Relaxed structures: Ti2N2O

Biaxial strain was applied to Ti2N2O in the (100) plane. Positive strain is tensile. Indices refer to the conventional cell of the ordered crystal (Cmc21). The atoms and the rest of the lattice relaxed, so that the only stress is the imposed one.

Ti2N2O (Cmc21), relaxed in rSCAN (VASP):
{"group": "Cmc2_1", "cell": {"a": 10.046, "b": 6.032, "c": 5.421}, "sites": [["N", "8b", 0.2255, 0.1132, 0.785], ["O", "4a", 0, 0.1964, 0.1571], ["Ti", "8b", 0.1781, 0.1544, 0.1224]]}

Ti2N2O (Cmc21), -1% biaxial strain in the (100) plane, relaxed in r2SCAN (VASP):
{"group": "Cmc2_1", "cell": {"a": 10.139, "b": 5.957, "c": 5.38}, "sites": [["N", "8b", 0.2218, 0.1127, 0.7832], ["O", "4a", 0, 0.2092, 0.1615], ["Ti", "8b", 0.1757, 0.1594, 0.122]]}

Ti2N2O (Cmc21), -1% biaxial strain in the (100) plane, relaxed in PBEsol (VASP):
{"group": "Cmc2_1", "cell": {"a": 10.117, "b": 5.921, "c": 5.372}, "sites": [["N", "8b", 0.2239, 0.1094, 0.7854], ["O", "4a", 0, 0.2061, 0.1574], ["Ti", "8b", 0.1762, 0.1605, 0.1219]]}

Ti2N2O (Cmc21), -1% biaxial strain in the (100) plane, relaxed in rSCAN (VASP):
{"group": "Cmc2_1", "cell": {"a": 10.135, "b": 5.968, "c": 5.372}, "sites": [["N", "8b", 0.2216, 0.1139, 0.7828], ["O", "4a", 0, 0.2079, 0.1615], ["Ti", "8b", 0.1758, 0.1582, 0.1225]]}

Ti2N2O (Cmc21), -2% biaxial strain in the (100) plane, relaxed in r2SCAN (VASP):
{"group": "Cmc2_1", "cell": {"a": 10.208, "b": 5.897, "c": 5.326}, "sites": [["N", "8b", 0.2177, 0.1146, 0.7801], ["O", "4a", 0, 0.2204, 0.1675], ["Ti", "8b", 0.1736, 0.1627, 0.1222]]}

Ti2N2O (Cmc21), -2% biaxial strain in the (100) plane, relaxed in PBEsol (VASP):
{"group": "Cmc2_1", "cell": {"a": 10.194, "b": 5.861, "c": 5.318}, "sites": [["N", "8b", 0.2197, 0.3886, 0.7176], ["O", "4a", 0, 0.2826, 0.3368], ["Ti", "8b", 0.174, 0.3362, 0.378]]}

Ti2N2O (Cmc21), -2% biaxial strain in the (100) plane, relaxed in rSCAN (VASP):
{"group": "Cmc2_1", "cell": {"a": 10.202, "b": 5.908, "c": 5.318}, "sites": [["N", "8b", 0.2177, 0.1152, 0.7799], ["O", "4a", 0, 0.219, 0.1672], ["Ti", "8b", 0.1737, 0.162, 0.1225]]}

Ti2N2O (Cmc21), -3% biaxial strain in the (100) plane, relaxed in r2SCAN (VASP):
{"group": "Cmc2_1", "cell": {"a": 10.262, "b": 5.837, "c": 5.272}, "sites": [["N", "8b", 0.2133, 0.1175, 0.2235], ["O", "4a", 0, 0.2313, 0.826], ["Ti", "8b", 0.1715, 0.1656, 0.8775]]}

Ti2N2O (Cmc21), -3% biaxial strain in the (100) plane, relaxed in PBEsol (VASP):
{"group": "Cmc2_1", "cell": {"a": 10.252, "b": 5.801, "c": 5.264}, "sites": [["N", "8b", 0.2149, 0.3851, 0.7214], ["O", "4a", 0, 0.2708, 0.33], ["Ti", "8b", 0.1719, 0.3334, 0.3776]]}

Ti2N2O (Cmc21), -3% biaxial strain in the (100) plane, relaxed in rSCAN (VASP):
{"group": "Cmc2_1", "cell": {"a": 10.254, "b": 5.848, "c": 5.264}, "sites": [["N", "8b", 0.2134, 0.1185, 0.2239], ["O", "4a", 0, 0.2295, 0.8258], ["Ti", "8b", 0.1717, 0.1644, 0.8772]]}

Ti2N2O (Cmc21), -3% biaxial strain in the (100) plane, other dimensions held, relaxed in r2SCAN (VASP):
{"group": "Cmc2_1", "cell": {"a": 10.058, "b": 5.837, "c": 5.272}, "sites": [["N", "8b", 0.2087, 0.1211, 0.773], ["O", "4a", 0, 0.2439, 0.1819], ["Ti", "8b", 0.1717, 0.1654, 0.122]]}

Ti2N2O (Cmc21), -3% biaxial strain in the (100) plane, other dimensions held, relaxed in PBEsol (VASP):
{"group": "Cmc2_1", "cell": {"a": 10.024, "b": 5.801, "c": 5.264}, "sites": [["N", "8b", 0.2092, 0.1196, 0.7742], ["O", "4a", 0, 0.2445, 0.1799], ["Ti", "8b", 0.1719, 0.1662, 0.1219]]}

Ti2N2O (Cmc21), -3% biaxial strain in the (100) plane, other dimensions held, relaxed in rSCAN (VASP):
{"group": "Cmc2_1", "cell": {"a": 10.045, "b": 5.848, "c": 5.264}, "sites": [["N", "8b", 0.2089, 0.1215, 0.7728], ["O", "4a", 0, 0.2427, 0.1818], ["Ti", "8b", 0.1719, 0.1645, 0.1223]]}
